Tetragonal PbHg4Se2Te3 from first principles

This crystal was built from PbSn4Se2Te3 (I4/mmm; itself made from PbSn4Te5 by substitution) by replacing Sn by Hg.

Method
Structure relaxed by r2SCAN in the program VASP. Relaxed separately: PBEsol (VASP) and the machine-learned potential PET-OMat-S.

Computing times, on virtual CPUs of a shared Intel Xeon server
Method | k-points | One run
r2SCAN (VASP) | 7×7×7 | 3.7 min on 8 CPUs
PBEsol (VASP) | 7×7×7 | 2.9 min on 2 CPUs
mBEEF (VASP) | 7×7×7 | 5.1 min on 2 CPUs
HSE06 (VASP) | 4×4×4 | 24 min on 16 CPUs
PET-OMat-S | n/a | under 1 s on 1 CPU
One run is the wall time to compute the 10-atom cell from scratch, at fixed geometry with those k-points, plus any analysis of its bands, orbitals and charges, which differs between methods.

A machine-learned potential finds that this structure, once disturbed, distorts and gains at least 89 meV per atom. The density of states is a broadened average over interpolated bands, and can be 20% or more from the value at the Fermi level itself.

Structure
Tetragonal, I4/mmm (No. 139), with a = 4.335 Å, c = 29.688 Å
Se 4e (0, 0, 0.0998)
Hg 4e (0, 0, 0.3988), 4e (0, 0, 0.1962)
Te 2b (0, 0, 1/2), 4e (0, 0, 0.3014)
Pb 2a (0, 0, 0)

Stability
At 0 K, PET-OMat-S finds it unstable, with imaginary vibration at the zone centre (down to 40i cm⁻¹).

Properties
Property | r2SCAN | PBEsol | PET-OMat-S
Formation energy (eV/atom) | −0.123 | −0.102 | −0.068
Volume per atom (Å³) | 27.89 | 26.72 | 28.87
Density of states at E_F (states/eV per atom) | 0.47 | 0.47 | n/a

It has no band gap in r2SCAN, and the states at the Fermi level are mainly Te p and Se p.